Relaxed structures: NiAl2O4

In NiAl2O4, one Al atom in 8 was replaced by Cr or Pd. All runs used one cell of 28 atoms, in which the atoms and the lattice relaxed.

Cr substituting for Al in NiAl2O4 (I41/amd), 1 in 8, spin-polarized, relaxed in PBEsol:
28
Lattice="4.0277 -4.026 0.0003 4.0607 4.0591 0.0365 0.0367 0.0362 8.1014" pbc="T T T"
O 7.139 0.922 0.911
O 4.95 3.109 0.911
Cr 1.02 1.019 1.022
Al 3.05 3.049 1.04
O 5.178 -1.038 1.17
O 2.989 1.149 1.169
Ni 2.046 -1.98 2.043
O 1.166 1.164 2.999
O 2.956 2.955 2.955
Al 5.079 -0.959 3.072
Al 3.068 1.05 3.071
O 3.169 -0.86 3.175
O 4.977 0.949 3.189
Ni 4.074 4.072 4.079
O 4.965 -0.855 4.98
O 3.173 0.937 4.98
Al 3.052 -0.976 5.073
Al 5.082 1.054 5.091
O 6.992 1.171 5.202
O 5.2 2.963 5.202
Ni 2.063 2.062 6.103
O 2.935 -1.092 6.971
O 5.188 1.159 6.993
O 4.938 -3.116 7.147
Al 7.096 1.058 7.111
Al 5.086 3.067 7.11
O 3.181 3.179 7.227
Ni 4.058 0.029 8.103

Cr substituting for Al in NiAl2O4 (I41/amd), 1 in 8, spin-polarized, relaxed in HSE06:
28
Lattice="4.0188 -4.0169 0.0006 4.1068 4.1049 0.0786 0.0794 0.0782 8.0972" pbc="T T T"
Cr 1.037 1.036 1.032
O 7.182 0.974 0.959
O 4.992 3.161 0.958
Al 3.09 3.088 1.071
O 5.207 -1.001 1.185
O 3.017 1.186 1.184
Ni 2.059 -1.958 2.058
O 1.202 1.2 3.016
O 2.981 2.979 2.968
Al 5.114 -0.912 3.095
Al 3.107 1.093 3.094
O 3.217 -0.804 3.198
O 5.018 0.998 3.213
Ni 4.13 4.128 4.103
O 5.005 -0.801 5.001
O 3.219 0.985 5
Al 3.086 -0.933 5.081
Al 5.139 1.119 5.12
O 1.167 -1.066 5.161
O 7.06 1.253 5.24
Ni 2.129 2.127 6.137
O 2.954 -1.063 6.963
O 5.26 1.24 7.027
O 4.97 -3.066 7.146
Al 7.171 1.145 7.146
Al 5.164 3.151 7.145
O 3.279 3.276 7.271
Ni 4.112 0.091 8.103

Pd substituting for Al in NiAl2O4 (I41/amd), 1 in 8, spin-polarized, relaxed in PBEsol:
28
Lattice="4.0177 -4.0172 0.0001 4.0882 4.0879 0.0916 0.0929 0.0928 8.1518" pbc="T T T"
Pd 1.034 1.034 1.042
O 7.101 0.961 0.954
O 4.978 3.083 0.953
Al 3.078 3.078 1.088
O 5.195 -0.945 1.222
O 3.072 1.177 1.222
Ni 2.097 -1.921 2.054
O 2.994 2.994 2.992
Al 5.117 -0.891 3.143
Al 3.127 1.099 3.143
O 1.208 1.208 3.101
O 3.212 -0.806 3.227
O 5.029 1.012 3.253
Ni 4.122 4.121 4.14
O 5.01 -0.801 5.041
O 3.217 0.992 5.041
Al 3.089 -0.929 5.118
Al 5.133 1.115 5.164
O 7.049 1.239 5.286
O 5.257 3.031 5.286
Ni 2.127 2.126 6.187
O 2.966 -1.051 7.008
O 0.952 0.952 7.134
O 5.237 1.219 7.074
Al 7.139 1.132 7.185
Al 5.15 3.121 7.185
O 3.255 3.254 7.335
Ni 4.081 0.063 8.182
